Crystal record: Cu6AlSi (Pmm2)

This crystal was derived from Cu6AlSn (Pmm2; itself made from Ag3Sn by substitution) by replacing Sn by Si.

How was it computed?
PBEsol: plane-wave DFT, gave the structure
SevenNet-l3i5: machine-learned potential, relaxed for itself

Computing times, on virtual CPUs of a shared Intel Xeon (Granite Rapids) server
Method | k-points | One run
PBEsol | 9×7×8 | 4 min on 1 CPU
SevenNet-l3i5 | n/a | 1.5 s on 1 CPU
One run is the wall time to compute the 8-atom cell from scratch, at fixed geometry with those k-points, plus any analysis of its bands, orbitals and charges, which differs between methods.

The density of states is a broadened average over interpolated bands, and can be 20% or more from the value at the Fermi level itself.

Where are the atoms?
The crystal is orthorhombic (Pmm2). Its primitive cell in POSCAR format:
Cu6AlSi
1.0
-4.1217 0 0
0 5.1157 0
0 0 -4.4505
Al Cu Si
1 6 1
Direct
0.5 0.5 0.3254
0.5 0 0.3431
0 0.5 0.669
0 0.2468 0.1653
0.5 0.2446 0.8334
0 0.7532 0.1653
0.5 0.7554 0.8334
0 0 0.6651

What does the calculation predict?
Property | PBEsol | SevenNet-l3i5
Formation energy (eV/atom) | −0.161 | −0.135
Volume per atom (Å³) | 11.73 | 12.22
Bulk modulus (GPa) | n/a | 141
Density of states at E_F (states/eV per atom) | 0.26 | n/a

It has no band gap in PBEsol.

What is known of its stability?
At 0 K, SevenNet-l3i5 finds no imaginary vibration in a supercell of 64 atoms.